Magnetic moments of K4CoZn3F12 (Cmmm)

The starting structure is that of K4MgCu3F12 (Cmmm), with Mg replaced by Co, and Cu replaced by Zn.

VASP relaxed the atoms and the lattice in PBE+U, with PBE PAW potentials (F, K_sv, Co, Zn), a 520 eV cutoff, Gaussian smearing of 0.05 eV, U = 3.32 eV on Co d and 3×3×6 k-points along the computed cell's own vectors. r2SCAN was run once at that geometry, with no U, from the same starting spins. The spins are collinear and spin–orbit coupling is left out, so no moment has an orbital part. An atom's moment is the part within a sphere round it, so the atoms' moments needn't add up to the cell's. In a test, such moments on V to Ni lay typically 0.2 to 0.4 μB from measured ordered moments.

Computing times, on virtual CPUs of a shared server
Method | k-points | Work | Runs | Total CPU time
PBE+U (VASP) | 3×3×6 | 1 cell of 20 atoms, relaxed | 9 | 13 h
r2SCAN (VASP) | 3×3×6 | 1 cell of 20 atoms, fixed geometry | 1 | 3.5 h
A total includes any relaxation, mostly from another method's geometry, and further runs for band edges, spin states, other properties or references, whose cells and meshes can differ.

The PBE+U formation energy is against the pure elements, each relaxed by the same method but with no U on Co. It includes the fitted corrections of Wang et al. (2021) that the Materials Project uses: −0.462 eV for each F and −1.638 eV for each Co. In a test on known compounds, such values lay typically 0.05 eV per atom from measured enthalpies, and over 0.18 in one case of ten. It doesn't show whether the crystal is stable against other compounds.

The crystal is orthorhombic, Cmmm (No. 65), with a = 8.258 Å, b = 16.517 Å, c = 4.130 Å. These and the sites are of the conventional cell, and the computed one has 20 atoms.

Element | Site | Position | Spin moment in PBE+U (μB) | Spin moment in r2SCAN (μB)
F | 4g | 0.2497, 0, 0 | 0.02 | 0.04
F | 4e | 1/4, 1/4, 0 | 0.00 | 0.00
F | 4i | 0, 0.3750, 0 | 0.00 | 0.00
F | 4i | 0, 0.1248, 0 | 0.02 | 0.04
F | 2c | 0, 1/2, 1/2 | 0.00 | 0.00
F | 4j | 0, 0.2498, 1/2 | 0.00 | 0.00
F | 2d | 0, 0, 1/2 | 0.05 | 0.04
K | 8q | 0.2499, 0.1249, 1/2 | 0.00 | 0.00
Co | 2a | 0, 0, 0 | 2.80 | 2.76
Zn | 4i | 0, 0.2498, 0 | 0.00 | 0.00
Zn | 2b | 0, 1/2, 0 | 0.01 | 0.01

Property | Method and value
Net spin moment of the 20-atom cell | PBE+U gives 3.00 μB, r2SCAN gives 3.00 μB
Formation energy | PBE+U gives −2.789 eV/atom
Volume | PBE+U gives 14.09 Å³ per atom

In PBE+U the state given has parallel spins, and a gap at the computed k-points. Its spins started with sizes of 4 μB on Co. The crystal was relaxed from a start with parallel spins. No other order was tried, so the true one is left open. While the symmetry was kept, the lowest of these states had partly filled d levels and no gap. So it was relaxed again with no symmetry, which lets the d orbitals fill otherwise. That lowered it by 42 meV per atom, and gave the structure and values here. The orders weren't compared again. Any distortions of under 0.02 Å were then averaged out.